Relaxed structures: BiGaO3

Films of BiGaO3 with (11-20) faces were cut to different thicknesses. Each has the bulk's composition, and bare surfaces. Indices refer to the conventional cell of the ordered crystal (R-3). The in-plane lattice was held at the bulk's, and all atoms relaxed.

BiGaO3 (R-3), relaxed in r2SCAN:
{"group": "R-3", "cell": {"a": 5.128, "c": 20.396}, "sites": [["Bi", "6c", 0, 0, 0.1013], ["Ga", "6c", 0, 0, 0.3335], ["O", "18f", 0.0004, 0.3593, 0.9466]]}

BiGaO3 (R-3), relaxed in PBEsol (doubtful: it relaxed to a cell whose proportions differ from the given one's by over 8%):
{"group": "R-3", "cell": {"a": 5.167, "c": 18.96}, "sites": [["Bi", "6c", 0, 0, 0.1081], ["Ga", "6c", 0, 0, 0.334], ["O", "18f", 0.0013, 0.3627, 0.9424]]}

BiGaO3 (R-3), relaxed in r2SCAN+D3(BJ)-ATM:
{"group": "R-3", "cell": {"a": 5.129, "c": 19.467}, "sites": [["Bi", "6c", 0, 0, 0.1059], ["Ga", "6c", 0, 0, 0.3337], ["O", "18f", 0.0006, 0.6405, 0.9441]]}

BiGaO3 (R-3), relaxed in HSE06 (doubtful: it relaxed to a cell whose proportions differ from the given one's by over 8%):
{"group": "R-3", "cell": {"a": 5.115, "c": 22.672}, "sites": [["Bi", "6c", 0, 0, 0.091], ["Ga", "6c", 0, 0, 0.3334], ["O", "18f", 0.0001, 0.3567, 0.952]]}

The (11-20) surface of BiGaO3 (R-3), 5.2 Å film, relaxed in r2SCAN:
20
Lattice="9.0056 -0.359 0 -2.908 6.8173 0 0 0 17.4642" pbc="T T F"
O 5.458 6.024 6.321
O 1.751 1.795 6.602
O 2.956 4.076 6.903
Ga 0.69 0.388 7.218
Bi 3.898 2.133 7.243
Bi 0.737 3.587 7.384
Ga 4.355 5.195 7.45
O -1.097 6.068 8.128
O -0.205 1.679 8.322
O 5.118 3.655 8.36
O 3.253 1.551 9.143
O 4.028 6.032 9.104
O 1.238 3.979 9.336
Ga 4.791 4.493 10.014
Bi -0.596 6.459 10.08
Bi 8.156 0.737 10.222
Ga 2.359 2.841 10.247
O 6.191 5.611 10.562
O 1.298 1.434 10.862
O 3.689 3.663 11.143

The (11-20) surface of BiGaO3 (R-3), 5.2 Å film, relaxed in PBEsol:
20
Lattice="8.6918 -0.0003 0 -2.5475 6.5082 0 0 0 17.4642" pbc="T T F"
O 5.522 6.055 6.312
O 1.788 1.791 6.567
O 2.984 4.11 6.912
Ga 0.706 0.405 7.196
Bi 3.902 2.155 7.254
Bi 0.736 3.619 7.385
Ga 4.416 5.217 7.447
O -0.711 5.744 8.094
O -0.177 1.699 8.304
O 5.16 3.676 8.375
O 4.056 6.086 9.089
O 3.249 1.555 9.16
O 1.236 4.018 9.37
Ga 4.8 4.544 10.018
Bi -0.211 6.144 10.079
Bi 7.862 1.099 10.21
Ga 2.367 2.848 10.269
O 6.233 5.652 10.552
O 1.284 1.463 10.897
O 3.695 3.707 11.152

The (11-20) surface of BiGaO3 (R-3), 5.2 Å film, relaxed in r2SCAN+D3(BJ)-ATM:
20
Lattice="8.7854 -0.1496 0 -2.6866 6.6091 0 0 0 17.4642" pbc="T T F"
O 5.484 6.002 6.325
O 1.774 1.777 6.599
O 2.965 4.067 6.913
Ga 0.706 0.385 7.216
Bi 3.904 2.121 7.256
Bi 0.727 3.59 7.368
Ga 4.369 5.183 7.449
O -0.859 5.851 8.132
O -0.195 1.677 8.309
O 5.129 3.651 8.376
O 4.019 6.038 9.088
O 3.244 1.552 9.155
O 1.222 3.988 9.332
Ga 4.779 4.506 10.015
Bi -0.364 6.249 10.096
Bi 7.931 0.959 10.209
Ga 2.343 2.845 10.248
O 6.183 5.622 10.551
O 1.276 1.453 10.865
O 3.664 3.687 11.14

The (11-20) surface of BiGaO3 (R-3), 5.2 Å film, relaxed in HSE06:
20
Lattice="9.5594 -0.9039 0 -3.4783 7.3448 0 0 0 17.4642" pbc="T T F"
O 5.407 6.034 6.307
O 1.751 1.792 6.616
O 2.969 4.044 6.861
Ga 0.649 0.407 7.212
Bi 3.907 2.119 7.262
Bi 0.795 3.57 7.373
Ga 4.334 5.18 7.44
O -1.769 6.628 8.177
O -0.234 1.708 8.317
O 5.085 3.645 8.362
O 3.275 1.513 9.148
O 4.037 6.017 9.102
O 1.331 3.937 9.287
Ga 4.788 4.481 10.024
Bi -1.233 6.996 10.091
Bi 8.693 0.198 10.203
Ga 2.392 2.813 10.252
O 6.153 5.618 10.603
O 1.289 1.429 10.848
O 3.715 3.627 11.158

The (11-20) surface of BiGaO3 (R-3), 7.8 Å film, relaxed in r2SCAN:
30
Lattice="9.0056 -0.359 0 -2.908 6.8173 0 0 0 20.048" pbc="T T F"
O 8.691 -0.072 6.554
O 1.77 2.561 6.567
O 3.644 4.527 6.567
Bi 4.007 2.324 7.045
Bi 1.68 4.518 7.304
Ga 1.045 0.966 7.571
Ga 5.215 5.335 7.568
O 2.833 1.189 8.442
O 5.077 3.548 8.445
O -1.924 5.902 8.36
O 0.295 1.917 9.05
O 4.207 6.022 9.037
O 2.322 3.909 9.192
Bi 7.379 1.134 9.828
Ga 2.024 2.146 10.022
Ga 4.074 4.312 10.026
Bi -1.282 5.324 10.22
O 3.776 2.55 10.856
O 1.89 0.436 11.011
O 5.802 4.541 10.998
O 1.02 2.911 11.603
O 3.265 5.27 11.606
O 8.021 0.556 11.688
Ga 0.882 1.123 12.48
Ga 5.052 5.492 12.477
Bi 4.417 1.941 12.744
Bi 2.09 4.135 13.003
O 2.453 1.931 13.481
O 4.328 3.897 13.481
O -2.593 6.53 13.494

The (11-20) surface of BiGaO3 (R-3), 7.8 Å film, relaxed in PBEsol:
30
Lattice="8.6918 -0.0003 0 -2.5475 6.5082 0 0 0 20.048" pbc="T T F"
O 8.318 0.344 6.573
O 1.738 2.635 6.564
O 3.649 4.604 6.558
Bi 3.976 2.401 7.002
Bi 1.677 4.598 7.332
Ga 1.014 1.017 7.569
Ga 5.245 5.399 7.567
O -1.546 5.594 8.305
O 2.826 1.215 8.408
O 5.097 3.585 8.421
O 4.224 6.053 9.046
O 0.292 1.958 9.075
O 2.317 3.956 9.227
Bi 7.047 1.482 9.849
Ga 2.046 2.161 10.019
Ga 4.098 4.347 10.029
Bi -0.903 5.025 10.199
O 3.827 2.552 10.821
O 1.92 0.455 11.002
O 5.852 4.55 10.973
O 1.048 2.923 11.627
O 3.319 5.293 11.64
O 7.69 0.914 11.743
Ga 0.899 1.109 12.48
Ga 5.131 5.491 12.479
Bi 4.467 1.909 12.716
Bi 2.168 4.107 13.045
O 2.496 1.904 13.489
O 4.407 3.873 13.484
O -2.174 6.164 13.475

The (11-20) surface of BiGaO3 (R-3), 7.8 Å film, relaxed in r2SCAN+D3(BJ)-ATM:
30
Lattice="8.7854 -0.1496 0 -2.6866 6.6091 0 0 0 20.048" pbc="T T F"
O 8.452 0.152 6.567
O 1.762 2.57 6.578
O 3.646 4.53 6.569
Bi 3.998 2.328 7.035
Bi 1.678 4.533 7.31
Ga 1.034 0.975 7.577
Ga 5.218 5.333 7.569
O -1.693 5.691 8.347
O 2.833 1.187 8.44
O 5.074 3.542 8.441
O 4.205 6.011 9.036
O 0.293 1.917 9.063
O 2.313 3.914 9.201
Bi 7.144 1.333 9.828
Ga 2.028 2.146 10.021
Ga 4.071 4.314 10.027
Bi -1.046 5.126 10.22
O 3.786 2.546 10.847
O 1.894 0.448 11.012
O 5.806 4.543 10.985
O 1.024 2.917 11.607
O 3.266 5.272 11.608
O 7.792 0.769 11.701
Ga 0.881 1.126 12.479
Ga 5.064 5.485 12.471
Bi 4.421 1.926 12.738
Bi 2.101 4.132 13.013
O 2.453 1.93 13.479
O 4.337 3.89 13.47
O -2.353 6.308 13.481

The (11-20) surface of BiGaO3 (R-3), 7.8 Å film, relaxed in HSE06:
30
Lattice="9.5594 -0.9039 0 -3.4783 7.3448 0 0 0 20.048" pbc="T T F"
O 9.292 -0.652 6.537
O 1.795 2.547 6.565
O 3.645 4.501 6.567
Bi 4.014 2.306 7.069
Bi 1.698 4.488 7.293
Ga 1.065 0.948 7.568
Ga 5.205 5.32 7.568
O 2.834 1.186 8.445
O 5.061 3.541 8.449
O -2.502 6.428 8.39
O 0.299 1.9 9.037
O 4.2 6.028 9.033
O 2.326 3.893 9.173
Bi 7.96 0.597 9.822
Ga 2.019 2.137 10.023
Ga 4.062 4.304 10.025
Bi -1.879 5.844 10.226
O 3.755 2.548 10.875
O 1.881 0.413 11.015
O 5.782 4.541 11.01
O 1.02 2.9 11.599
O 3.247 5.255 11.603
O 8.583 0.013 11.657
Ga 0.877 1.121 12.48
Ga 5.016 5.493 12.48
Bi 4.383 1.953 12.755
Bi 2.067 4.135 12.979
O 2.437 1.939 13.481
O 4.286 3.894 13.483
O -3.211 7.092 13.511

The (11-20) surface of BiGaO3 (R-3), 10.3 Å film, relaxed in r2SCAN:
40
Lattice="9.0056 -0.359 0 -2.908 6.8173 0 0 0 22.6317" pbc="T T F"
O 8.605 0.02 6.562
O 1.679 2.662 6.605
O 3.551 4.631 6.604
Bi 3.932 2.405 6.991
Bi 1.612 4.596 7.403
Ga 0.98 1.031 7.567
Ga 5.147 5.411 7.567
O -1.99 5.959 8.322
O 2.802 1.213 8.382
O 5.047 3.586 8.392
O 0.286 1.926 9.108
O 4.2 6.051 9.101
O 2.304 3.928 9.256
Bi 7.47 1.073 10.034
Ga 2.073 2.099 10.027
Ga 4.112 4.27 10.027
Bi -1.348 5.338 10.17
O 3.845 2.48 10.778
O 1.883 0.413 10.996
O 5.791 4.54 10.999
O 1.165 2.816 11.636
O 3.356 5.147 11.633
O 8.21 0.391 11.854
Bi 1.489 4.708 12.462
Ga 0.976 1.13 12.604
Bi 4.584 1.797 12.597
Ga 5.035 5.418 12.604
O -2.163 6.119 13.376
O 2.763 1.303 13.524
O 4.946 3.637 13.531
O 4.099 6.102 14.239
O 0.246 2.016 14.25
O 2.13 4.087 14.31
Ga 2.069 2.198 15.065
Ga 3.999 4.276 15.065
Bi -1.471 5.45 15.229
Bi 8.123 0.465 15.641
O 1.369 0.567 16.027
O 5.595 5.057 16.028
O 3.45 2.85 16.07

The (11-20) surface of BiGaO3 (R-3), 10.3 Å film, relaxed in PBEsol:
40
Lattice="8.6918 -0.0003 0 -2.5475 6.5082 0 0 0 22.6317" pbc="T T F"
O 8.263 0.408 6.56
O 1.704 2.683 6.58
O 3.605 4.656 6.581
Bi 3.955 2.438 6.983
Bi 1.647 4.632 7.391
Ga 0.978 1.061 7.545
Ga 5.198 5.452 7.547
O -1.6 5.635 8.254
O 2.819 1.21 8.365
O 5.102 3.605 8.391
O 0.301 1.952 9.099
O 4.233 6.069 9.081
O 2.323 3.95 9.258
Bi 7.15 1.418 10.003
Ga 2.101 2.106 10.022
Ga 4.138 4.299 10.023
Bi -1.003 5.039 10.146
O 3.886 2.492 10.764
O 1.886 0.427 10.994
O 5.824 4.567 10.998
O 1.186 2.827 11.638
O 3.393 5.195 11.634
O 7.878 0.761 11.868
Bi 1.527 4.723 12.485
Ga 0.971 1.148 12.61
Bi 4.614 1.835 12.629
Ga 5.078 5.463 12.609
O -1.798 5.812 13.373
O 2.771 1.302 13.533
O 4.984 3.693 13.551
O 4.115 6.156 14.241
O 0.253 2.044 14.267
O 2.125 4.127 14.378
Ga 2.094 2.193 15.087
Ga 4.018 4.31 15.084
Bi -1.122 5.131 15.241
Bi 7.809 0.815 15.649
O 1.368 0.571 16.051
O 3.501 2.845 16.072
O 5.611 5.105 16.051

The (11-20) surface of BiGaO3 (R-3), 10.3 Å film, relaxed in r2SCAN+D3(BJ)-ATM:
40
Lattice="8.7854 -0.1496 0 -2.6866 6.6091 0 0 0 22.6317" pbc="T T F"
O 8.363 0.249 6.576
O 1.697 2.65 6.607
O 3.577 4.612 6.605
Bi 3.952 2.391 7.002
Bi 1.628 4.591 7.398
Ga 0.978 1.04 7.563
Ga 5.154 5.407 7.563
O -1.76 5.746 8.292
O 2.812 1.2 8.388
O 5.065 3.571 8.403
O 0.293 1.924 9.11
O 4.203 6.033 9.096
O 2.31 3.919 9.256
Bi 7.241 1.275 10.012
Ga 2.084 2.092 10.031
Ga 4.111 4.264 10.032
Bi -1.132 5.134 10.154
O 3.855 2.474 10.783
O 1.874 0.413 10.994
O 5.791 4.543 10.997
O 1.175 2.816 11.638
O 3.357 5.146 11.635
O 7.98 0.607 11.848
Bi 1.495 4.704 12.477
Ga 0.966 1.138 12.601
Bi 4.593 1.805 12.62
Ga 5.037 5.425 12.599
O -1.947 5.92 13.376
O 2.756 1.305 13.522
O 4.945 3.657 13.536
O 0.238 2.03 14.243
O 4.083 6.119 14.228
O 2.122 4.093 14.339
Ga 2.072 2.19 15.068
Ga 3.994 4.283 15.069
Bi -1.266 5.248 15.233
Bi 7.883 0.69 15.63
O 1.353 0.579 16.024
O 5.571 5.077 16.026
O 3.471 2.831 16.056

The (11-20) surface of BiGaO3 (R-3), 10.3 Å film, relaxed in HSE06:
40
Lattice="9.5594 -0.9039 0 -3.4783 7.3448 0 0 0 22.6317" pbc="T T F"
O 9.206 -0.57 6.554
O 1.669 2.665 6.611
O 3.518 4.625 6.612
Bi 3.905 2.41 6.99
Bi 1.6 4.579 7.408
Ga 0.99 1.008 7.581
Ga 5.135 5.394 7.581
O 2.794 1.228 8.376
O 5.014 3.585 8.379
O -2.56 6.482 8.376
O 0.273 1.911 9.111
O 4.191 6.06 9.111
O 2.292 3.926 9.249
Ga 2.06 2.098 10.026
Ga 4.101 4.266 10.027
Bi 8.041 0.529 10.058
Bi -1.909 5.863 10.198
O 3.826 2.48 10.781
O 1.889 0.406 10.999
O 5.784 4.53 10.999
O 1.151 2.815 11.632
O 3.338 5.131 11.633
O 8.774 -0.164 11.85
Bi 1.472 4.703 12.434
Ga 0.981 1.123 12.605
Bi 4.559 1.788 12.573
Ga 5.02 5.395 12.604
O -2.729 6.639 13.382
O 2.768 1.31 13.521
O 4.931 3.602 13.521
O 0.247 1.992 14.256
O 2.123 4.083 14.255
O 4.108 6.076 14.252
Ga 2.051 2.212 15.051
Ga 3.986 4.268 15.05
Bi -2.038 5.986 15.224
Bi 8.695 -0.094 15.642
O 1.372 0.556 16.02
O 5.604 5.036 16.019
O 3.394 2.886 16.078
